Relaxed structures: IrCo3Si4

In IrCo3Si4, one Ir atom in 4 was replaced by Fe or Pt. All runs used one cell of 32 atoms, in which the atoms and the lattice relaxed.

Fe substituting for Ir in IrCo3Si4 (R3), 1 in 4, spin-polarized, relaxed in PBEsol (VASP):
{"group": "R3", "cell": {"a": 12.626, "c": 7.744}, "sites": [["Co", "9b", 0.0137, 0.6303, 0.3836], ["Co", "9b", 0.0145, 0.1292, 0.382], ["Co", "9b", 0.0361, 0.2163, 0.7181], ["Co", "9b", 0.1819, 0.4653, 0.7136], ["Fe", "3a", 0, 0, 0.8558], ["Ir", "9b", 0.1668, 0.3338, 0.1911], ["Si", "3a", 0, 0, 0.1563], ["Si", "9b", 0.0014, 0.5014, 0.1682], ["Si", "9b", 0.0477, 0.8542, 0.9403], ["Si", "9b", 0.0522, 0.3499, 0.9408], ["Si", "9b", 0.1285, 0.1108, 0.6161], ["Si", "9b", 0.1501, 0.7023, 0.9421]]}

Pt substituting for Ir in IrCo3Si4 (R3), 1 in 4, relaxed in PBEsol (VASP):
{"group": "R3", "cell": {"a": 12.689, "c": 7.811}, "sites": [["Co", "9b", 0.0157, 0.1316, 0.384], ["Co", "9b", 0.0163, 0.6314, 0.3848], ["Co", "9b", 0.0358, 0.2163, 0.7174], ["Co", "9b", 0.1831, 0.4655, 0.7175], ["Ir", "9b", 0.0003, 0.4994, 0.8567], ["Pt", "3a", 0, 0, 0.8553], ["Si", "3a", 0, 0, 0.1701], ["Si", "9b", 0.0507, 0.3486, 0.9407], ["Si", "9b", 0.0515, 0.848, 0.9432], ["Si", "9b", 0.133, 0.1172, 0.6042], ["Si", "9b", 0.1507, 0.7014, 0.9413], ["Si", "9b", 0.1669, 0.3342, 0.5018]]}
